Relaxed structures: NaSr2AcTe2Se2

A uniaxial stress strained NaSr2AcTe2Se2 along [010]. Positive strain is tensile. Indices refer to the conventional cell of the ordered crystal (P2/m). The atoms and the rest of the lattice relaxed, so that the only stress is the imposed one.

NaSr2AcTe2Se2 (P2/m), relaxed in r2SCAN (our DFT code):
{"group": "P2/m", "cell": {"a": 7.96, "b": 4.555, "c": 8.002, "beta": 110.91}, "sites": [["Ac", "1e", 0.5, 0.5, 0], ["Na", "1a", 0, 0, 0], ["Se", "2m", 0.2631, 0, 0.7485], ["Sr", "1f", 0, 0.5, 0.5], ["Sr", "1g", 0.5, 0, 0.5], ["Te", "2n", 0.2406, 0.5, 0.2416]]}

NaSr2AcTe2Se2 (P2/m), relaxed in LAK (VASP):
{"group": "P2/m", "cell": {"a": 8.048, "b": 4.595, "c": 8.084, "beta": 111.0}, "sites": [["Ac", "1e", 0.5, 0.5, 0], ["Na", "1a", 0, 0, 0], ["Se", "2m", 0.2632, 0, 0.7472], ["Sr", "1f", 0, 0.5, 0.5], ["Sr", "1g", 0.5, 0, 0.5], ["Te", "2n", 0.2394, 0.5, 0.2403]]}

NaSr2AcTe2Se2 (P2/m), +1% uniaxial strain along [010], relaxed in r2SCAN (our DFT code):
{"group": "P2/m", "cell": {"a": 7.944, "b": 4.6, "c": 7.987, "beta": 111.08}, "sites": [["Ac", "1e", 0.5, 0.5, 0], ["Na", "1a", 0, 0, 0], ["Se", "2m", 0.2633, 0, 0.749], ["Sr", "1f", 0, 0.5, 0.5], ["Sr", "1g", 0.5, 0, 0.5], ["Te", "2n", 0.2409, 0.5, 0.242]]}

NaSr2AcTe2Se2 (P2/m), +1% uniaxial strain along [010], relaxed in PBEsol (our DFT code):
{"group": "P2/m", "cell": {"a": 7.838, "b": 4.544, "c": 7.885, "beta": 111.16}, "sites": [["Ac", "1e", 0.5, 0.5, 0], ["Na", "1a", 0, 0, 0], ["Se", "2m", 0.2633, 0, 0.7489], ["Sr", "1f", 0, 0.5, 0.5], ["Sr", "1g", 0.5, 0, 0.5], ["Te", "2n", 0.2407, 0.5, 0.242]]}

NaSr2AcTe2Se2 (P2/m), +2% uniaxial strain along [010], relaxed in r2SCAN (our DFT code):
{"group": "P2/m", "cell": {"a": 7.929, "b": 4.646, "c": 7.971, "beta": 111.24}, "sites": [["Ac", "1e", 0.5, 0.5, 0], ["Na", "1a", 0, 0, 0], ["Se", "2m", 0.2636, 0, 0.7495], ["Sr", "1f", 0, 0.5, 0.5], ["Sr", "1g", 0.5, 0, 0.5], ["Te", "2n", 0.2411, 0.5, 0.2423]]}

NaSr2AcTe2Se2 (P2/m), +2% uniaxial strain along [010], relaxed in PBEsol (our DFT code):
{"group": "P2/m", "cell": {"a": 7.822, "b": 4.589, "c": 7.87, "beta": 111.35}, "sites": [["Ac", "1e", 0.5, 0.5, 0], ["Na", "1a", 0, 0, 0], ["Se", "2m", 0.2635, 0, 0.7495], ["Sr", "1f", 0, 0.5, 0.5], ["Sr", "1g", 0.5, 0, 0.5], ["Te", "2n", 0.2409, 0.5, 0.2423]]}

NaSr2AcTe2Se2 (P2/m), +3% uniaxial strain along [010], relaxed in r2SCAN (our DFT code):
{"group": "P2/m", "cell": {"a": 7.913, "b": 4.691, "c": 7.956, "beta": 111.38}, "sites": [["Ac", "1e", 0.5, 0.5, 0], ["Na", "1a", 0, 0, 0], ["Se", "2m", 0.2638, 0, 0.7501], ["Sr", "1f", 0, 0.5, 0.5], ["Sr", "1g", 0.5, 0, 0.5], ["Te", "2n", 0.2414, 0.5, 0.2427]]}

NaSr2AcTe2Se2 (P2/m), +3% uniaxial strain along [010], relaxed in PBEsol (our DFT code):
{"group": "P2/m", "cell": {"a": 7.806, "b": 4.634, "c": 7.854, "beta": 111.53}, "sites": [["Ac", "1e", 0.5, 0.5, 0], ["Na", "1a", 0, 0, 0], ["Se", "2m", 0.2638, 0, 0.75], ["Sr", "1f", 0, 0.5, 0.5], ["Sr", "1g", 0.5, 0, 0.5], ["Te", "2n", 0.2411, 0.5, 0.2427]]}

NaSr2AcTe2Se2 (P2/m), +3% uniaxial strain along [010], relaxed in LAK (VASP):
{"group": "P2/m", "cell": {"a": 8.0, "b": 4.733, "c": 8.038, "beta": 111.42}, "sites": [["Ac", "1e", 0.5, 0.5, 0], ["Na", "1a", 0, 0, 0], ["Se", "2m", 0.2636, 0, 0.7488], ["Sr", "1f", 0, 0.5, 0.5], ["Sr", "1g", 0.5, 0, 0.5], ["Te", "2n", 0.2403, 0.5, 0.2415]]}

NaSr2AcTe2Se2 (P2/m), +3% uniaxial strain along [010], other dimensions held, relaxed in r2SCAN (our DFT code):
{"group": "P2/m", "cell": {"a": 7.96, "b": 4.691, "c": 8.002, "beta": 110.91}, "sites": [["Ac", "1e", 0.5, 0.5, 0], ["Na", "1a", 0, 0, 0], ["Se", "2m", 0.2649, 0, 0.7509], ["Sr", "1f", 0, 0.5, 0.5], ["Sr", "1g", 0.5, 0, 0.5], ["Te", "2n", 0.2423, 0.5, 0.2435]]}

NaSr2AcTe2Se2 (P2/m), +3% uniaxial strain along [010], other dimensions held, relaxed in PBEsol (our DFT code):
{"group": "P2/m", "cell": {"a": 7.854, "b": 4.634, "c": 7.901, "beta": 110.95}, "sites": [["Ac", "1e", 0.5, 0.5, 0], ["Na", "1a", 0, 0, 0], ["Se", "2m", 0.2651, 0, 0.751], ["Sr", "1f", 0, 0.5, 0.5], ["Sr", "1g", 0.5, 0, 0.5], ["Te", "2n", 0.2421, 0.5, 0.2437]]}
